Trigonal Pb2SSe2Te from first principles

This crystal was built from Sn2SSe2Te (P3m1; itself made from SnS2 by substitution) by replacing Sn by Hf, then replacing Hf by Pb.

r2SCAN+rVV10: meta-GGA DFT (our DFT code), gave the structure
rVV10: plane-wave DFT (our DFT code), relaxed for itself
SCAN+rVV10: meta-GGA DFT (VASP), relaxed for itself

Computing times, on virtual CPUs of a shared AMD EPYC server
Method | k-points | One run
r2SCAN+rVV10 (our DFT code) | 12×12×3 | 1.8 min on 1 CPU
r2SCAN+rVV10 (VASP) | 12×12×3 | not given
rVV10 (our DFT code) | 12×12×3 | 65 s on 1 CPU
SCAN+rVV10 (VASP) | 12×12×3 | not given
r2SCAN (VASP) | 12×12×3 | not given
HSE06 (our DFT code) | 11×11×3 | 2.8 min on 8 CPUs
One run is the wall time to compute the 6-atom cell from scratch, at fixed geometry with those k-points, plus any analysis of its bands, orbitals and charges, which differs between methods.

An atom moved by 1.0 Å as the cell relaxed, so its bonds may not be those that it was built with. The cell's proportions changed by 32% as it relaxed. A machine-learned potential finds that this structure, once disturbed, distorts and gains at least 75 meV per atom. r2SCAN+rVV10: This metal's phonons change too much with the k-mesh or smearing to give. The formation energy's elemental references include the S8 molecule. SCAN+rVV10 is the meta-GGA SCAN with nonlocal correlation for dispersion forces. The density of states is a broadened average over interpolated bands, and can be 20% or more from the value at the Fermi level itself. A review of the runs doubts the density of states, volume per atom and formation energy from LDA (SIESTA), as this method may have relaxed the cell to another structure than the given one.

Method | Formation energy (eV/atom) | Volume per atom (Å³) | Density of states at E_F (states/eV per atom)
r2SCAN+rVV10 | −0.160 | 31.24 | 0.17
rVV10 | −0.142 | 32.47 | 0.26
SCAN+rVV10 | −0.119 | 31.14 | 0.16

It has no band gap in r2SCAN+rVV10, and the states at the Fermi level are mainly Se p and Te p. It has none in HSE06 either. Local-orbital LDA in the program SIESTA disagrees on the density of states at E_F, giving 0.82 states/eV per atom.

At 0 K, r2SCAN+rVV10 finds it unstable, with imaginary vibration at the zone centre (down to 155i cm⁻¹).

The crystal is trigonal (P3m1). Its primitive cell in extended XYZ format, in Å:
6
Lattice="4.3869 0 0 -2.1934 3.7991 0 0 0 11.248" pbc="T T T"
S 0 2.533 2.96
Se 2.193 1.266 9.225
Se 0 0 5.556
Pb 0 2.533 6.859
Pb 2.193 1.266 1.82
Te 0 0 10.137